Monoclinic PdAuAg2In6 from first principles

PdAuAg2In6 was derived from PdAuAg2Sn6 (P2; itself made from AuSn4 by substitution) by replacing Sn by In.

The geometry is from r2SCAN (VASP, 450 eV cutoff) under symmetry constraints. Values from PBEsol (GPAW) and the machine-learned potential MACE-MPA-0 follow a separate relaxation.

Computing times, on virtual CPUs of a shared Intel Xeon server
Method | k-points | One run
r2SCAN (VASP) | 6×5×6 | not given
PBEsol (GPAW) | 6×5×6 | 2.3 min on 8 CPUs
SCAN (GPAW) | 6×5×6 | 8 min on 8 CPUs
SCAN+rVV10 (VASP) | 6×5×6 | not given
MACE-MPA-0 | n/a | under 1 s on 1 CPU
One run is the wall time to compute the 10-atom cell from scratch, at fixed geometry with those k-points, plus any analysis of its bands, orbitals and charges, which differs between methods.

A machine-learned potential finds that this structure, once disturbed, distorts and gains at least 49 meV per atom. Optical values are for the mean permittivity over polarisations, from direct transitions, broadened by 0.1 eV or more, and lack excitons, local fields and phonons. They have a k-mesh of their own (8×8×8), which can leave them a few per cent off. Free electrons have Gaussian fillings of 0.2 eV here, and an assumed damping of 0.1 eV. In tests on known metals, the reflectance of orange or red light was typically 5 points off, but up to 30 in coloured ones such as copper and gold. In tests on known crystals, the index and extinction at 193 nm were typically 0.1 off, and at times 0.6. The density of states is a broadened average over interpolated bands, and can be 20% or more from the value at the Fermi level itself. A review of the runs doubts the density of states, as the k-mesh, or the interpolation on it, may be too coarse.

The crystal is monoclinic (P2). Its primitive cell in fractional coordinates:
a, b, c = 5.9, 6.159, 6.573 Å; α, β, γ = 90°, 109.02°, 90°
Pd 0.5 0.4909 0
Ag 0.296 0.317 0.3001
Ag 0.704 0.317 0.6999
In 0.7804 0.1954 0.2888
In 0.2196 0.1954 0.7112
In 0.4183 0.8066 0.2626
In 0.0799 0.6744 0.741
In 0.5817 0.8066 0.7374
In 0.9201 0.6744 0.259
Au 0 0.0222 0

Property | r2SCAN | PBEsol | MACE-MPA-0
Formation energy (eV/atom) | −0.127 | −0.098 | −0.092
Volume per atom (Å³) | 22.58 | 21.70 | 23.39
Reflectance at 589 nm (%) | 80.7 | 82.0 | n/a
Refractive index at 589 nm | 1.56 | 1.50 | n/a
Extinction coefficient at 193 nm | 1.67 | 1.75 | n/a
Density of states at E_F (states/eV per atom) | 0.34 | 0.35 | n/a

It has no band gap in r2SCAN.

At 0 K, MACE-MPA-0 finds almost no stiffness against one strain.